Relaxed structures: Ga5As3Sb2

In Ga5As3Sb2, one Sb atom in 6 was replaced by Ge or Te. All runs used one cell of 30 atoms, in which the atoms and the lattice relaxed.

Ga5As3Sb2 (Cm), relaxed in r2SCAN:
{"group": "Cm", "cell": {"a": 7.155, "b": 20.733, "c": 4.139, "beta": 125.32}, "sites": [["As", "2a", 0.2474, 0.5, 0.2474], ["As", "4b", 0.2497, 0.0938, 0.2498], ["Ga", "2a", 0.4874, 0.5, 0.9875], ["Ga", "4b", 0.0201, 0.1928, 0.02], ["Ga", "4b", 0.4873, 0.0938, 0.9874], ["Sb", "4b", 0.2504, 0.3025, 0.2504]]}

Ga5As3Sb2 (Cm), relaxed in PBEsol:
{"group": "Cm", "cell": {"a": 7.145, "b": 20.702, "c": 4.125, "beta": 125.22}, "sites": [["As", "2a", 0.2475, 0.5, 0.2475], ["As", "4b", 0.2498, 0.0936, 0.2499], ["Ga", "2a", 0.4868, 0.5, 0.9869], ["Ga", "4b", 0.0212, 0.1927, 0.0211], ["Ga", "4b", 0.4872, 0.0937, 0.9873], ["Sb", "4b", 0.2496, 0.3025, 0.2495]]}

Ge substituting for Sb in Ga5As3Sb2 (Cm), 1 in 6, relaxed in r2SCAN:
30
Lattice="-4.1157 0.0012 -5.8289 -8.1935 -0.001 5.8019 -2.058 10.3161 -2.9164" pbc="T T T"
As -8.224 10.304 -7.277
Ga -4.105 0.002 -5.77
Ga -8.22 8.36 -5.751
Sb -6.135 4.08 -4.402
As -10.28 8.355 -4.362
As -6.148 8.369 -4.399
Ga -6.163 6.333 -3.06
Ga -10.394 6.344 -2.955
Ga -6.153 1.938 -2.86
Ga -2.047 1.935 -2.856
Ga -10.272 10.312 -2.861
Ga -6.155 10.303 -2.858
As -8.214 1.942 -1.474
As -4.109 1.938 -1.458
Ge -12.324 6.25 -1.474
Sb -8.238 6.237 -1.472
Sb -4.085 6.24 -1.483
As -12.319 10.284 -1.456
As -8.214 10.307 -1.461
Ga -12.285 4.137 -0.263
Ga -8.21 3.981 -0.129
Ga -4.101 3.993 -0.13
Ga -12.291 8.236 -0.043
Ga -8.211 8.375 0.073
Sb -10.289 4.105 1.442
As -10.276 8.356 1.437
Sb -6.163 4.104 1.472
Ga -10.095 6.345 2.842
Ga -6.156 1.936 2.966
As -8.204 1.977 4.366

Ge substituting for Sb in Ga5As3Sb2 (Cm), 1 in 6, relaxed in PBEsol:
30
Lattice="-4.1075 0.0012 -5.8156 -8.1729 -0.0012 5.7857 -2.0537 10.2924 -2.9099" pbc="T T T"
As -8.206 10.279 -7.263
Ga -4.096 0.002 -5.754
Ga -8.202 8.338 -5.741
Sb -6.118 4.07 -4.392
As -10.256 8.336 -4.357
As -6.134 8.353 -4.393
Ga -6.15 6.319 -3.055
Ga -6.139 1.933 -2.854
Ga -10.371 6.331 -2.949
Ga -10.249 10.289 -2.857
Ga -6.141 10.279 -2.85
Ga -2.042 1.932 -2.85
As -8.196 1.936 -1.474
As -4.1 1.932 -1.457
Ge -12.296 6.235 -1.47
Sb -8.219 6.22 -1.469
Sb -4.074 6.223 -1.483
As -12.291 10.26 -1.456
As -8.196 10.282 -1.461
Ga -12.255 4.124 -0.267
Ga -8.191 3.97 -0.127
Ga -4.091 3.984 -0.13
Ga -12.263 8.218 -0.045
Ga -8.191 8.354 0.071
Sb -10.269 4.098 1.439
As -10.254 8.339 1.428
Sb -6.147 4.098 1.47
Ga -10.069 6.333 2.83
Ga -6.141 1.932 2.956
As -8.185 1.97 4.353

Te substituting for Sb in Ga5As3Sb2 (Cm), 1 in 6, relaxed in r2SCAN:
30
Lattice="-4.1601 -0.0005 -5.8778 -8.2827 -0.0004 5.8513 -2.0793 10.4466 -2.9386" pbc="T T T"
Ga -4.171 0.003 -5.796
Ga -8.308 8.503 -5.813
Ga -4.16 8.577 -5.755
As -6.238 0.004 -4.396
Sb -6.254 4.131 -4.405
As -10.391 8.498 -4.419
As -6.244 8.485 -4.405
Ga -10.308 6.41 -3.138
Ga -6.219 6.42 -3.07
Ga -6.221 1.954 -2.875
Ga -2.09 1.951 -2.853
As -8.296 1.953 -1.486
As -4.159 1.961 -1.468
Te -12.447 6.324 -1.491
Sb -8.298 6.324 -1.477
Sb -4.162 6.325 -1.452
Ga -8.281 4.02 -0.166
Ga -12.445 3.943 -0.082
Ga -4.149 4.024 -0.132
Ga -8.283 8.499 0.039
Ga -8.282 0.007 0.054
Ga -4.143 0.006 0.061
As -10.366 0.012 1.447
Sb -10.336 4.108 1.441
Sb -6.232 4.105 1.449
As -6.216 0.004 1.466
As -10.346 8.49 1.451
Ga -10.432 6.407 2.747
Ga -6.202 1.948 2.998
As -8.286 1.946 4.378

Te substituting for Sb in Ga5As3Sb2 (Cm), 1 in 6, relaxed in PBEsol:
30
Lattice="-4.1511 -0.0007 -5.8649 -8.2594 -0.0001 5.8345 -2.0749 10.4169 -2.9316" pbc="T T T"
Ga -4.163 0.004 -5.784
Ga -8.29 8.478 -5.799
Ga -4.15 8.547 -5.744
As -6.224 0.003 -4.39
Sb -6.241 4.123 -4.394
As -10.367 8.477 -4.412
As -6.23 8.462 -4.398
Ga -10.284 6.393 -3.131
Ga -6.203 6.404 -3.064
Ga -6.204 1.95 -2.872
Ga -2.086 1.944 -2.848
As -8.274 1.945 -1.489
As -4.15 1.954 -1.468
Te -12.415 6.304 -1.488
Sb -8.277 6.305 -1.472
Sb -4.154 6.305 -1.444
Ga -8.258 4.007 -0.171
Ga -12.412 3.938 -0.087
Ga -4.14 4.011 -0.132
Ga -8.261 8.475 0.037
Ga -8.259 0.008 0.052
Ga -4.13 0.006 0.06
As -10.339 0.012 1.436
Sb -10.306 4.098 1.436
Sb -6.217 4.094 1.446
As -10.317 8.467 1.443
As -6.199 0.004 1.457
Ga -10.403 6.389 2.742
Ga -6.184 1.942 2.989
As -8.263 1.941 4.362
